Monoclinic ZrSnTaSe4Te2 from first principles

ZrSnTaSe4Te2 was derived from Hf2TaSe4Te2 (C2/m; itself made from HfSe2 by substitution) by replacing Hf by Sn, then replacing 50% of the Sn by Zr in an ordered pattern.

Method
PBEsol: plane-wave DFT (our DFT code), gave the structure
HSE06: hybrid DFT (our DFT code), relaxed for itself
PET-OMAD-S: machine-learned potential, relaxed for itself
r2SCAN: meta-GGA DFT (our DFT code), relaxed for itself

Computing times, on virtual CPUs of a shared AMD EPYC server
Method | k-points | One run
PBEsol (our DFT code) | 9×9×4 | 2.8 min on 1 CPU
r2SCAN (our DFT code) | 9×9×4 | 89 s on 2 CPUs
HSE06 (our DFT code) | 9×9×4 | 2.2 min on 16 CPUs
HISS (our DFT code) | 9×9×4 | 3.1 min on 16 CPUs
HSE06 (VASP) | 8×8×4 | not given
PET-OMAD-S | n/a | under 1 s on 1 CPU
One run is the wall time to compute the 9-atom cell from scratch, at fixed geometry with those k-points, plus any analysis of its bands, orbitals and charges, which differs between methods. HSE06 (VASP) takes its exact exchange from every second k-point along each axis.

HSE06 tends to make a metal's bands too wide and its moments too large, so a GGA is often nearer to measurement. The density of states is a broadened average over interpolated bands, and can be 20% or more from the value at the Fermi level itself.

Structure
The crystal is monoclinic (Cm). Its primitive cell in extended XYZ format, in Å:
9
Lattice="-3.6641 0 0 1.8321 7.0257 0.4454 0 -2.1449 -9.3591" pbc="T T T"
Se 0 5.195 -5.757
Se -1.832 3.091 -8.915
Se 0 1.911 -0.312
Se -1.832 -0.21 -2.918
Te -1.832 3.269 -3.218
Te 0 1.412 -5.644
Zr 0 4.429 -1.25
Sn -1.832 0.499 -7.823
Ta -1.832 5.88 -4.052

Properties
Property | PBEsol | HSE06 | PET-OMAD-S | r2SCAN
Formation energy (eV/atom) | −0.677 | −0.779 | −0.678 | −0.795
Volume per atom (Å³) | 26.38 | 30.11 | 26.53 | 29.25
Bulk modulus (GPa) | 23 | n/a | 23 | 18
Density of states within 0.4 eV of E_F (states/eV per atom) | 0.37 | 0.20 | n/a | 0.28
Shear modulus (GPa) | 15 | n/a | 15 | 11
Debye temperature from elasticity (K) | 166 | n/a | 168 | 143

It has no band gap in PBEsol, and the states at the Fermi level are mainly Te p, Ta d and Se p. It has none in HSE06 or HISS either.

Stability
At 0 K, PBEsol finds no imaginary vibration at the zone centre.